Relaxed structures: Na2NiZnO4

A uniaxial stress strained Na2NiZnO4 along [100]. Positive strain is tensile. Indices refer to the conventional cell of the ordered crystal (P2/m). On the hexagonal axes of the simpler crystal in which Ni and Zn aren't told apart, [100] is of the type <10-10>. The atoms and the rest of the lattice relaxed, so that the only stress is the imposed one.

Na2NiZnO4 (P2/m), relaxed in PBEsol (our DFT code):
{"group": "P2/m", "cell": {"a": 5.262, "b": 2.942, "c": 5.519, "beta": 109.07}, "sites": [["Na", "1a", 0, 0, 0], ["Na", "1e", 0.5, 0.5, 0], ["Ni", "1g", 0.5, 0, 0.5], ["O", "2m", 0.2575, 0, 0.6928], ["O", "2n", 0.296, 0.5, 0.305], ["Zn", "1f", 0, 0.5, 0.5]]}

Na2NiZnO4 (P2/m), relaxed in SOGGA (VASP):
{"group": "P2/m", "cell": {"a": 5.254, "b": 2.942, "c": 5.516, "beta": 108.96}, "sites": [["Na", "1a", 0, 0, 0], ["Na", "1e", 0.5, 0.5, 0], ["Ni", "1g", 0.5, 0, 0.5], ["O", "2m", 0.2576, 0, 0.6934], ["O", "2n", 0.2957, 0.5, 0.3054], ["Zn", "1f", 0, 0.5, 0.5]]}

Na2NiZnO4 (P2/m), relaxed in r2SCAN+rVV10 (our DFT code):
{"group": "P2/m", "cell": {"a": 5.235, "b": 2.924, "c": 5.484, "beta": 108.81}, "sites": [["Na", "1a", 0, 0, 0], ["Na", "1e", 0.5, 0.5, 0], ["Ni", "1g", 0.5, 0, 0.5], ["O", "2m", 0.2584, 0, 0.6966], ["O", "2n", 0.2956, 0.5, 0.3041], ["Zn", "1f", 0, 0.5, 0.5]]}

Na2NiZnO4 (P2/m), relaxed in HSE06 (our DFT code):
{"group": "P2/m", "cell": {"a": 5.257, "b": 2.918, "c": 5.537, "beta": 108.78}, "sites": [["Na", "1a", 0, 0, 0], ["Na", "1e", 0.5, 0.5, 0], ["Ni", "1g", 0.5, 0, 0.5], ["O", "2m", 0.2616, 0, 0.6942], ["O", "2n", 0.2996, 0.5, 0.3075], ["Zn", "1f", 0, 0.5, 0.5]]}

Na2NiZnO4 (P2/m), relaxed in HISS (our DFT code):
{"group": "P2/m", "cell": {"a": 5.224, "b": 2.895, "c": 5.515, "beta": 108.72}, "sites": [["Na", "1a", 0, 0, 0], ["Na", "1e", 0.5, 0.5, 0], ["Ni", "1g", 0.5, 0, 0.5], ["O", "2m", 0.2622, 0, 0.6931], ["O", "2n", 0.3002, 0.5, 0.3084], ["Zn", "1f", 0, 0.5, 0.5]]}

Na2NiZnO4 (P2/m), -2.4% uniaxial strain along [100], relaxed in r2SCAN (our DFT code):
{"group": "P2/m", "cell": {"a": 5.127, "b": 2.951, "c": 5.524, "beta": 108.25}, "sites": [["Na", "1a", 0, 0, 0], ["Na", "1e", 0.5, 0.5, 0], ["Ni", "1g", 0.5, 0, 0.5], ["O", "2m", 0.2579, 0, 0.699], ["O", "2n", 0.2948, 0.5, 0.3066], ["Zn", "1f", 0, 0.5, 0.5]]}

Na2NiZnO4 (P2/m), -2.4% uniaxial strain along [100], relaxed in PBEsol (our DFT code):
{"group": "P2/m", "cell": {"a": 5.136, "b": 2.961, "c": 5.532, "beta": 108.44}, "sites": [["Na", "1a", 0, 0, 0], ["Na", "1e", 0.5, 0.5, 0], ["Ni", "1g", 0.5, 0, 0.5], ["O", "2m", 0.2572, 0, 0.6966], ["O", "2n", 0.2947, 0.5, 0.3068], ["Zn", "1f", 0, 0.5, 0.5]]}

Na2NiZnO4 (P2/m), -2.4% uniaxial strain along [100], relaxed in r2SCAN+rVV10 (our DFT code):
{"group": "P2/m", "cell": {"a": 5.109, "b": 2.943, "c": 5.5, "beta": 108.25}, "sites": [["Na", "1a", 0, 0, 0], ["Na", "1e", 0.5, 0.5, 0], ["Ni", "1g", 0.5, 0, 0.5], ["O", "2m", 0.2579, 0, 0.7002], ["O", "2n", 0.2942, 0.5, 0.3059], ["Zn", "1f", 0, 0.5, 0.5]]}

Na2NiZnO4 (P2/m), -2.4% uniaxial strain along [100], relaxed in HSE06 (our DFT code):
{"group": "P2/m", "cell": {"a": 5.131, "b": 2.935, "c": 5.544, "beta": 108.06}, "sites": [["Na", "1a", 0, 0, 0], ["Na", "1e", 0.5, 0.5, 0], ["Ni", "1g", 0.5, 0, 0.5], ["O", "2m", 0.2606, 0, 0.6984], ["O", "2n", 0.2986, 0.5, 0.3096], ["Zn", "1f", 0, 0.5, 0.5]]}

Na2NiZnO4 (P2/m), -2.4% uniaxial strain along [100], relaxed in HISS (our DFT code):
{"group": "P2/m", "cell": {"a": 5.098, "b": 2.912, "c": 5.521, "beta": 108.0}, "sites": [["Na", "1a", 0, 0, 0], ["Na", "1e", 0.5, 0.5, 0], ["Ni", "1g", 0.5, 0, 0.5], ["O", "2m", 0.261, 0, 0.6974], ["O", "2n", 0.2993, 0.5, 0.3107], ["Zn", "1f", 0, 0.5, 0.5]]}

Na2NiZnO4 (P2/m), -1.2% uniaxial strain along [100], relaxed in r2SCAN (our DFT code):
{"group": "P2/m", "cell": {"a": 5.19, "b": 2.941, "c": 5.516, "beta": 108.52}, "sites": [["Na", "1a", 0, 0, 0], ["Na", "1e", 0.5, 0.5, 0], ["Ni", "1g", 0.5, 0, 0.5], ["O", "2m", 0.2581, 0, 0.6973], ["O", "2n", 0.2954, 0.5, 0.3058], ["Zn", "1f", 0, 0.5, 0.5]]}

Na2NiZnO4 (P2/m), -1.2% uniaxial strain along [100], relaxed in PBEsol (our DFT code):
{"group": "P2/m", "cell": {"a": 5.199, "b": 2.951, "c": 5.524, "beta": 108.71}, "sites": [["Na", "1a", 0, 0, 0], ["Na", "1e", 0.5, 0.5, 0], ["Ni", "1g", 0.5, 0, 0.5], ["O", "2m", 0.2573, 0, 0.6948], ["O", "2n", 0.2953, 0.5, 0.3061], ["Zn", "1f", 0, 0.5, 0.5]]}

Na2NiZnO4 (P2/m), -1.2% uniaxial strain along [100], relaxed in r2SCAN+rVV10 (our DFT code):
{"group": "P2/m", "cell": {"a": 5.172, "b": 2.933, "c": 5.49, "beta": 108.49}, "sites": [["Na", "1a", 0, 0, 0], ["Na", "1e", 0.5, 0.5, 0], ["Ni", "1g", 0.5, 0, 0.5], ["O", "2m", 0.2581, 0, 0.6985], ["O", "2n", 0.2949, 0.5, 0.3051], ["Zn", "1f", 0, 0.5, 0.5]]}

Na2NiZnO4 (P2/m), -1.2% uniaxial strain along [100], relaxed in HSE06 (our DFT code):
{"group": "P2/m", "cell": {"a": 5.194, "b": 2.926, "c": 5.539, "beta": 108.39}, "sites": [["Na", "1a", 0, 0, 0], ["Na", "1e", 0.5, 0.5, 0], ["Ni", "1g", 0.5, 0, 0.5], ["O", "2m", 0.261, 0, 0.6965], ["O", "2n", 0.2991, 0.5, 0.3087], ["Zn", "1f", 0, 0.5, 0.5]]}

Na2NiZnO4 (P2/m), -1.2% uniaxial strain along [100], relaxed in HISS (our DFT code):
{"group": "P2/m", "cell": {"a": 5.16, "b": 2.903, "c": 5.516, "beta": 108.32}, "sites": [["Na", "1a", 0, 0, 0], ["Na", "1e", 0.5, 0.5, 0], ["Ni", "1g", 0.5, 0, 0.5], ["O", "2m", 0.2614, 0, 0.6955], ["O", "2n", 0.2997, 0.5, 0.3098], ["Zn", "1f", 0, 0.5, 0.5]]}

Na2NiZnO4 (P2/m), +1.2% uniaxial strain along [100], relaxed in r2SCAN (our DFT code):
{"group": "P2/m", "cell": {"a": 5.317, "b": 2.925, "c": 5.508, "beta": 109.28}, "sites": [["Na", "1a", 0, 0, 0], ["Na", "1e", 0.5, 0.5, 0], ["Ni", "1g", 0.5, 0, 0.5], ["O", "2m", 0.2585, 0, 0.6931], ["O", "2n", 0.2969, 0.5, 0.3034], ["Zn", "1f", 0, 0.5, 0.5]]}

Na2NiZnO4 (P2/m), +1.2% uniaxial strain along [100], relaxed in PBEsol (our DFT code):
{"group": "P2/m", "cell": {"a": 5.325, "b": 2.934, "c": 5.516, "beta": 109.49}, "sites": [["Na", "1a", 0, 0, 0], ["Na", "1e", 0.5, 0.5, 0], ["Ni", "1g", 0.5, 0, 0.5], ["O", "2m", 0.2577, 0, 0.6906], ["O", "2n", 0.2968, 0.5, 0.3038], ["Zn", "1f", 0, 0.5, 0.5]]}

Na2NiZnO4 (P2/m), +1.2% uniaxial strain along [100], relaxed in r2SCAN+rVV10 (our DFT code):
{"group": "P2/m", "cell": {"a": 5.297, "b": 2.917, "c": 5.479, "beta": 109.18}, "sites": [["Na", "1a", 0, 0, 0], ["Na", "1e", 0.5, 0.5, 0], ["Ni", "1g", 0.5, 0, 0.5], ["O", "2m", 0.2585, 0, 0.6947], ["O", "2n", 0.2964, 0.5, 0.3031], ["Zn", "1f", 0, 0.5, 0.5]]}

Na2NiZnO4 (P2/m), +1.2% uniaxial strain along [100], relaxed in HSE06 (our DFT code):
{"group": "P2/m", "cell": {"a": 5.32, "b": 2.912, "c": 5.536, "beta": 109.27}, "sites": [["Na", "1a", 0, 0, 0], ["Na", "1e", 0.5, 0.5, 0], ["Ni", "1g", 0.5, 0, 0.5], ["O", "2m", 0.262, 0, 0.6919], ["O", "2n", 0.3, 0.5, 0.3061], ["Zn", "1f", 0, 0.5, 0.5]]}

Na2NiZnO4 (P2/m), +1.2% uniaxial strain along [100], relaxed in HISS (our DFT code):
{"group": "P2/m", "cell": {"a": 5.286, "b": 2.889, "c": 5.514, "beta": 109.2}, "sites": [["Na", "1a", 0, 0, 0], ["Na", "1e", 0.5, 0.5, 0], ["Ni", "1g", 0.5, 0, 0.5], ["O", "2m", 0.2624, 0, 0.6909], ["O", "2n", 0.3006, 0.5, 0.3072], ["Zn", "1f", 0, 0.5, 0.5]]}

Na2NiZnO4 (P2/m), +2.4% uniaxial strain along [100], relaxed in r2SCAN (our DFT code):
{"group": "P2/m", "cell": {"a": 5.38, "b": 2.918, "c": 5.508, "beta": 109.79}, "sites": [["Na", "1a", 0, 0, 0], ["Na", "1e", 0.5, 0.5, 0], ["Ni", "1g", 0.5, 0, 0.5], ["O", "2m", 0.259, 0, 0.6907], ["O", "2n", 0.2977, 0.5, 0.3021], ["Zn", "1f", 0, 0.5, 0.5]]}

Na2NiZnO4 (P2/m), +2.4% uniaxial strain along [100], relaxed in PBEsol (our DFT code):
{"group": "P2/m", "cell": {"a": 5.389, "b": 2.926, "c": 5.516, "beta": 109.98}, "sites": [["Na", "1a", 0, 0, 0], ["Na", "1e", 0.5, 0.5, 0], ["Ni", "1g", 0.5, 0, 0.5], ["O", "2m", 0.258, 0, 0.6881], ["O", "2n", 0.2977, 0.5, 0.3024], ["Zn", "1f", 0, 0.5, 0.5]]}

Na2NiZnO4 (P2/m), +2.4% uniaxial strain along [100], relaxed in SOGGA (VASP):
{"group": "P2/m", "cell": {"a": 5.381, "b": 2.926, "c": 5.509, "beta": 109.78}, "sites": [["Na", "1a", 0, 0, 0], ["Na", "1e", 0.5, 0.5, 0], ["Ni", "1g", 0.5, 0, 0.5], ["O", "2m", 0.2579, 0, 0.6889], ["O", "2n", 0.2974, 0.5, 0.3031], ["Zn", "1f", 0, 0.5, 0.5]]}

Na2NiZnO4 (P2/m), +2.4% uniaxial strain along [100], relaxed in r2SCAN+rVV10 (our DFT code):
{"group": "P2/m", "cell": {"a": 5.36, "b": 2.91, "c": 5.477, "beta": 109.64}, "sites": [["Na", "1a", 0, 0, 0], ["Na", "1e", 0.5, 0.5, 0], ["Ni", "1g", 0.5, 0, 0.5], ["O", "2m", 0.2588, 0, 0.6922], ["O", "2n", 0.2972, 0.5, 0.3016], ["Zn", "1f", 0, 0.5, 0.5]]}

Na2NiZnO4 (P2/m), +2.4% uniaxial strain along [100], relaxed in HSE06 (our DFT code):
{"group": "P2/m", "cell": {"a": 5.383, "b": 2.906, "c": 5.539, "beta": 109.83}, "sites": [["Na", "1a", 0, 0, 0], ["Na", "1e", 0.5, 0.5, 0], ["Ni", "1g", 0.5, 0, 0.5], ["O", "2m", 0.2626, 0, 0.6892], ["O", "2n", 0.3005, 0.5, 0.3045], ["Zn", "1f", 0, 0.5, 0.5]]}

Na2NiZnO4 (P2/m), +2.4% uniaxial strain along [100], relaxed in HISS (our DFT code):
{"group": "P2/m", "cell": {"a": 5.349, "b": 2.884, "c": 5.516, "beta": 109.77}, "sites": [["Na", "1a", 0, 0, 0], ["Na", "1e", 0.5, 0.5, 0], ["Ni", "1g", 0.5, 0, 0.5], ["O", "2m", 0.2632, 0, 0.6881], ["O", "2n", 0.3011, 0.5, 0.3056], ["Zn", "1f", 0, 0.5, 0.5]]}

Na2NiZnO4 (P2/m), +2.4% uniaxial strain along [100], other dimensions held, relaxed in r2SCAN (our DFT code):
{"group": "P2/m", "cell": {"a": 5.38, "b": 2.933, "c": 5.525, "beta": 109.29}, "sites": [["Na", "1a", 0, 0, 0], ["Na", "1e", 0.5, 0.5, 0], ["Ni", "1g", 0.5, 0, 0.5], ["O", "2m", 0.2579, 0, 0.6908], ["O", "2n", 0.299, 0.5, 0.3038], ["Zn", "1f", 0, 0.5, 0.5]]}

Na2NiZnO4 (P2/m), +2.4% uniaxial strain along [100], other dimensions held, relaxed in PBEsol (our DFT code):
{"group": "P2/m", "cell": {"a": 5.389, "b": 2.942, "c": 5.533, "beta": 109.5}, "sites": [["Na", "1a", 0, 0, 0], ["Na", "1e", 0.5, 0.5, 0], ["Ni", "1g", 0.5, 0, 0.5], ["O", "2m", 0.2569, 0, 0.6881], ["O", "2n", 0.2988, 0.5, 0.3042], ["Zn", "1f", 0, 0.5, 0.5]]}

Na2NiZnO4 (P2/m), +2.4% uniaxial strain along [100], other dimensions held, relaxed in r2SCAN+rVV10 (our DFT code):
{"group": "P2/m", "cell": {"a": 5.36, "b": 2.925, "c": 5.497, "beta": 109.23}, "sites": [["Na", "1a", 0, 0, 0], ["Na", "1e", 0.5, 0.5, 0], ["Ni", "1g", 0.5, 0, 0.5], ["O", "2m", 0.2579, 0, 0.6922], ["O", "2n", 0.2982, 0.5, 0.3033], ["Zn", "1f", 0, 0.5, 0.5]]}

Na2NiZnO4 (P2/m), +2.4% uniaxial strain along [100], other dimensions held, relaxed in HSE06 (our DFT code):
{"group": "P2/m", "cell": {"a": 5.383, "b": 2.919, "c": 5.549, "beta": 109.21}, "sites": [["Na", "1a", 0, 0, 0], ["Na", "1e", 0.5, 0.5, 0], ["Ni", "1g", 0.5, 0, 0.5], ["O", "2m", 0.2612, 0, 0.6895], ["O", "2n", 0.302, 0.5, 0.3063], ["Zn", "1f", 0, 0.5, 0.5]]}

Na2NiZnO4 (P2/m), +2.4% uniaxial strain along [100], other dimensions held, relaxed in HISS (our DFT code):
{"group": "P2/m", "cell": {"a": 5.349, "b": 2.896, "c": 5.528, "beta": 109.13}, "sites": [["Na", "1a", 0, 0, 0], ["Na", "1e", 0.5, 0.5, 0], ["Ni", "1g", 0.5, 0, 0.5], ["O", "2m", 0.2617, 0, 0.6883], ["O", "2n", 0.3028, 0.5, 0.3073], ["Zn", "1f", 0, 0.5, 0.5]]}
